Relaxed structures: SmAgCu4

In SmAgCu4, one Ag atom in 4 was replaced by Pd, Au or Pb. All runs used one cell of 24 atoms, in which the atoms and the lattice relaxed.

SmAgCu4 (F-43m), spin-polarized, not the ground state, relaxed in PBEsol:
{"group": "F-43m", "cell": {"a": 7.104}, "sites": [["Ag", "4c", 0.25, 0.25, 0.25], ["Cu", "16e", 0.1238, 0.1238, 0.6238], ["Sm", "4a", 0, 0, 0]]}

Pd substituting for Ag in SmAgCu4 (F-43m), 1 in 4, spin-polarized, not the ground state, relaxed in PBEsol:
{"group": "P-43m", "cell": {"a": 7.086}, "sites": [["Ag", "3c", 0, 0.5, 0.5], ["Cu", "4e", 0.3738, 0.3738, 0.3738], ["Cu", "12i", 0.1258, 0.1258, 0.373], ["Pd", "1a", 0, 0, 0], ["Sm", "4e", 0.2472, 0.2472, 0.7528]]}

Au substituting for Ag in SmAgCu4 (F-43m), 1 in 4, spin-polarized, not the ground state, relaxed in PBEsol:
{"group": "P-43m", "cell": {"a": 7.1}, "sites": [["Ag", "3c", 0, 0.5, 0.5], ["Au", "1a", 0, 0, 0], ["Cu", "4e", 0.3739, 0.3739, 0.3739], ["Cu", "12i", 0.1265, 0.1265, 0.3744], ["Sm", "4e", 0.2487, 0.2487, 0.7513]]}

Pb substituting for Ag in SmAgCu4 (F-43m), 1 in 4, spin-polarized, not the ground state, relaxed in PBEsol:
{"group": "P-43m", "cell": {"a": 7.151}, "sites": [["Ag", "3c", 0, 0.5, 0.5], ["Cu", "4e", 0.3744, 0.3744, 0.3744], ["Cu", "12i", 0.1283, 0.1283, 0.378], ["Pb", "1a", 0, 0, 0], ["Sm", "4e", 0.253, 0.253, 0.747]]}
